Computed properties of BaSrPbSnO6 (I-4)

This crystal was built from Sr2ZrTiO6 (Amm2; itself made from PbZrO3 by substitution) by replacing Ti by Sn, then relaxing it anew from a structure of space group I4/m, then replacing 50% of the Sr by Ba in an ordered pattern, then replacing Zr by Pb.

Method
The geometry is from PBE (VASP, 520 eV cutoff) under symmetry constraints. Single-point runs followed with the hybrid HSE06@PBE (GPAW). Values from the machine-learned potential SevenNet-l3i5 follow a separate relaxation.

Computing times, on virtual CPUs of a shared server
Method | k-points | One run
PBE (VASP) | 6×6×6 | not given
HSE06@PBE (GPAW) | 3×3×3 | 2.7 min on 4 CPUs
SevenNet-l3i5 | n/a | under 1 s on 1 CPU
One run is the wall time to compute the 10-atom cell from scratch, at fixed geometry with those k-points, plus any analysis of its bands, orbitals and charges, which differs between methods.

A machine-learned potential finds that this structure, once disturbed, distorts and gains at least 5 meV per atom. Spin-orbit coupling is left out of the properties listed below, though the crystal holds Pb.

Structure
The crystal is tetragonal (I-4). Its primitive cell in extended XYZ format, in Å:
10
Lattice="-2.9536 2.9536 4.3088 2.9536 -2.9536 4.3088 2.9536 2.9536 -4.3088" pbc="T T T"
O 0 0 6.517
O 0 0 2.101
O 1.855 -1.175 4.407
O 1.098 4.128 0.098
O 1.175 1.855 4.21
O 1.779 1.098 -0.098
Sn 0 0 0
Ba 2.954 0 2.154
Sr 0 2.954 2.154
Pb 0 0 4.309

Sr has 8 O at 2.61 to 2.95 Å.

Properties
Property | PBE | HSE06@PBE | SevenNet-l3i5
Band gap (eV) | 0.48 | 1.34 | n/a
Formation energy (eV/atom) | −1.947 | n/a | −1.932
Volume per atom (Å³) | 15.04 | n/a | 15.10
Harmonic-mean electron mass (m_e) | 0.290 | n/a | n/a
Highest TO phonon at Γ (cm⁻¹) | 629 | n/a | 620

In PBE the gap is nearly direct; the valence edge is mainly O p.

Stability
At 0 K, PBE finds it unstable, with imaginary vibration at the zone centre (down to 91i cm⁻¹).